Relaxed structures: ScZn2Ga

In ScZn2Ga, one Ga atom in 8 was replaced by In, Sn or Pb. All runs used one cell of 32 atoms, in which the atoms and the lattice relaxed.

ScZn2Ga (P4/mmm), relaxed in GAM (VASP):
{"group": "P4/mmm", "cell": {"a": 4.062, "c": 4.176}, "sites": [["Ga", "1c", 0.5, 0.5, 0], ["Sc", "1a", 0, 0, 0], ["Zn", "2e", 0, 0.5, 0.5]]}

In substituting for Ga in ScZn2Ga (P4/mmm), 1 in 8, relaxed in r2SCAN (our DFT code):
{"group": "I4/mmm", "cell": {"a": 11.397, "c": 8.217}, "sites": [["Ga", "2b", 0, 0, 0.5], ["Ga", "4c", 0, 0.5, 0], ["Ga", "8h", 0.25, 0.25, 0], ["In", "2a", 0, 0, 0], ["Sc", "8i", 0, 0.2548, 0], ["Sc", "8j", 0, 0.2504, 0.5], ["Zn", "16k", 0.1245, 0.3755, 0.25], ["Zn", "16m", 0.1281, 0.1281, 0.252]]}

In substituting for Ga in ScZn2Ga (P4/mmm), 1 in 8, relaxed in PBEsol (our DFT code):
{"group": "I4/mmm", "cell": {"a": 11.314, "c": 8.152}, "sites": [["Ga", "2b", 0, 0, 0.5], ["Ga", "4c", 0, 0.5, 0], ["Ga", "8h", 0.2499, 0.2499, 0], ["In", "2a", 0, 0, 0], ["Sc", "8i", 0, 0.2547, 0], ["Sc", "8j", 0, 0.2505, 0.5], ["Zn", "16k", 0.1245, 0.3755, 0.25], ["Zn", "16m", 0.128, 0.128, 0.2522]]}

In substituting for Ga in ScZn2Ga (P4/mmm), 1 in 8, relaxed in GAM (VASP):
{"group": "I4/mmm", "cell": {"a": 11.572, "c": 8.367}, "sites": [["Ga", "2b", 0, 0, 0.5], ["Ga", "4c", 0, 0.5, 0], ["Ga", "8h", 0.2497, 0.2497, 0], ["In", "2a", 0, 0, 0], ["Sc", "8i", 0, 0.2547, 0], ["Sc", "8j", 0, 0.2509, 0.5], ["Zn", "16k", 0.1243, 0.3757, 0.25], ["Zn", "16m", 0.128, 0.128, 0.2525]]}

In substituting for Ga in ScZn2Ga (P4/mmm), 1 in 8, relaxed in r2SCAN+SOC (our DFT code):
{"group": "I4/mmm", "cell": {"a": 11.396, "c": 8.215}, "sites": [["Ga", "2b", 0, 0, 0.5], ["Ga", "4c", 0, 0.5, 0], ["Ga", "8h", 0.25, 0.25, 0], ["In", "2a", 0, 0, 0], ["Sc", "8i", 0, 0.2548, 0], ["Sc", "8j", 0, 0.2504, 0.5], ["Zn", "16k", 0.1245, 0.3755, 0.25], ["Zn", "16m", 0.1281, 0.1281, 0.2519]]}

In substituting for Ga in ScZn2Ga (P4/mmm), 1 in 8, relaxed in HSE06 (our DFT code):
{"group": "I4/mmm", "cell": {"a": 11.477, "c": 8.344}, "sites": [["Ga", "2b", 0, 0, 0.5], ["Ga", "4c", 0, 0.5, 0], ["Ga", "8h", 0.25, 0.25, 0.5], ["In", "2a", 0, 0, 0], ["Sc", "8i", 0, 0.2548, 0], ["Sc", "8j", 0, 0.2504, 0.5], ["Zn", "16k", 0.1246, 0.3754, 0.25], ["Zn", "16m", 0.1276, 0.1276, 0.2518]]}

Sn substituting for Ga in ScZn2Ga (P4/mmm), 1 in 8, relaxed in r2SCAN (our DFT code):
{"group": "I4/mmm", "cell": {"a": 11.38, "c": 8.238}, "sites": [["Ga", "2b", 0, 0, 0.5], ["Ga", "4c", 0, 0.5, 0], ["Ga", "8h", 0.2499, 0.2499, 0], ["Sc", "8i", 0, 0.2532, 0], ["Sc", "8j", 0, 0.2504, 0.5], ["Sn", "2a", 0, 0, 0], ["Zn", "16k", 0.1241, 0.3759, 0.25], ["Zn", "16m", 0.1294, 0.1294, 0.2541]]}

Sn substituting for Ga in ScZn2Ga (P4/mmm), 1 in 8, relaxed in PBEsol (our DFT code):
{"group": "I4/mmm", "cell": {"a": 11.299, "c": 8.171}, "sites": [["Ga", "2b", 0, 0, 0.5], ["Ga", "4c", 0, 0.5, 0], ["Ga", "8h", 0.2498, 0.2498, 0], ["Sc", "8i", 0, 0.253, 0], ["Sc", "8j", 0, 0.2504, 0.5], ["Sn", "2a", 0, 0, 0], ["Zn", "16k", 0.1241, 0.3759, 0.25], ["Zn", "16m", 0.1293, 0.1293, 0.2541]]}

Sn substituting for Ga in ScZn2Ga (P4/mmm), 1 in 8, relaxed in GAM (VASP):
{"group": "I4/mmm", "cell": {"a": 11.559, "c": 8.353}, "sites": [["Ga", "2b", 0, 0, 0.5], ["Ga", "4c", 0, 0.5, 0], ["Ga", "8h", 0.2495, 0.2495, 0], ["Sc", "8i", 0, 0.2529, 0], ["Sc", "8j", 0, 0.2507, 0.5], ["Sn", "2a", 0, 0, 0], ["Zn", "16k", 0.1243, 0.3757, 0.25], ["Zn", "16m", 0.128, 0.128, 0.2536]]}

Sn substituting for Ga in ScZn2Ga (P4/mmm), 1 in 8, relaxed in r2SCAN+SOC (our DFT code):
{"group": "I4/mmm", "cell": {"a": 11.379, "c": 8.237}, "sites": [["Ga", "2b", 0, 0, 0.5], ["Ga", "4c", 0, 0.5, 0], ["Ga", "8h", 0.2499, 0.2499, 0], ["Sc", "8i", 0, 0.2531, 0], ["Sc", "8j", 0, 0.2504, 0.5], ["Sn", "2a", 0, 0, 0], ["Zn", "16k", 0.1241, 0.3759, 0.25], ["Zn", "16m", 0.1294, 0.1294, 0.2541]]}

Sn substituting for Ga in ScZn2Ga (P4/mmm), 1 in 8, relaxed in HSE06 (our DFT code):
{"group": "I4/mmm", "cell": {"a": 11.451, "c": 8.372}, "sites": [["Ga", "2b", 0, 0, 0.5], ["Ga", "4c", 0, 0.5, 0], ["Ga", "8h", 0.2499, 0.2499, 0], ["Sc", "8i", 0, 0.2529, 0], ["Sc", "8j", 0, 0.2505, 0.5], ["Sn", "2a", 0, 0, 0], ["Zn", "16k", 0.1241, 0.3759, 0.25], ["Zn", "16m", 0.1289, 0.1289, 0.2542]]}

Pb substituting for Ga in ScZn2Ga (P4/mmm), 1 in 8, relaxed in r2SCAN (our DFT code):
{"group": "I4/mmm", "cell": {"a": 11.41, "c": 8.252}, "sites": [["Ga", "2b", 0, 0, 0.5], ["Ga", "4c", 0, 0.5, 0], ["Ga", "8h", 0.2494, 0.2494, 0], ["Pb", "2a", 0, 0, 0], ["Sc", "8i", 0, 0.2541, 0], ["Sc", "8j", 0, 0.2506, 0.5], ["Zn", "16k", 0.1233, 0.3767, 0.25], ["Zn", "16m", 0.132, 0.132, 0.2562]]}

Pb substituting for Ga in ScZn2Ga (P4/mmm), 1 in 8, relaxed in PBEsol (our DFT code):
{"group": "I4/mmm", "cell": {"a": 11.33, "c": 8.185}, "sites": [["Ga", "2b", 0, 0, 0.5], ["Ga", "4c", 0, 0.5, 0], ["Ga", "8h", 0.2493, 0.2493, 0], ["Pb", "2a", 0, 0, 0], ["Sc", "8i", 0, 0.2541, 0], ["Sc", "8j", 0, 0.2506, 0.5], ["Zn", "16k", 0.1234, 0.3766, 0.25], ["Zn", "16m", 0.1317, 0.1317, 0.2561]]}

Pb substituting for Ga in ScZn2Ga (P4/mmm), 1 in 8, relaxed in GAM (VASP):
{"group": "I4/mmm", "cell": {"a": 11.601, "c": 8.375}, "sites": [["Ga", "2b", 0, 0, 0.5], ["Ga", "4c", 0, 0.5, 0], ["Ga", "8h", 0.249, 0.249, 0], ["Pb", "2a", 0, 0, 0], ["Sc", "8i", 0, 0.2545, 0], ["Sc", "8j", 0, 0.2512, 0.5], ["Zn", "16k", 0.1236, 0.3764, 0.25], ["Zn", "16m", 0.1303, 0.1303, 0.2561]]}

Pb substituting for Ga in ScZn2Ga (P4/mmm), 1 in 8, relaxed in r2SCAN+SOC (our DFT code):
{"group": "I4/mmm", "cell": {"a": 11.406, "c": 8.253}, "sites": [["Ga", "2b", 0, 0, 0.5], ["Ga", "4c", 0, 0.5, 0], ["Ga", "8h", 0.2493, 0.2493, 0], ["Pb", "2a", 0, 0, 0], ["Sc", "8i", 0, 0.2538, 0], ["Sc", "8j", 0, 0.2505, 0.5], ["Zn", "16k", 0.1232, 0.3768, 0.25], ["Zn", "16m", 0.1322, 0.1322, 0.2564]]}

Pb substituting for Ga in ScZn2Ga (P4/mmm), 1 in 8, relaxed in HSE06 (our DFT code):
{"group": "I4/mmm", "cell": {"a": 11.478, "c": 8.388}, "sites": [["Ga", "2b", 0, 0, 0.5], ["Ga", "4c", 0, 0.5, 0], ["Ga", "8h", 0.2494, 0.2494, 0], ["Pb", "2a", 0, 0, 0], ["Sc", "8i", 0, 0.254, 0], ["Sc", "8j", 0, 0.2508, 0.5], ["Zn", "16k", 0.1235, 0.3765, 0.25], ["Zn", "16m", 0.1309, 0.1309, 0.2563]]}
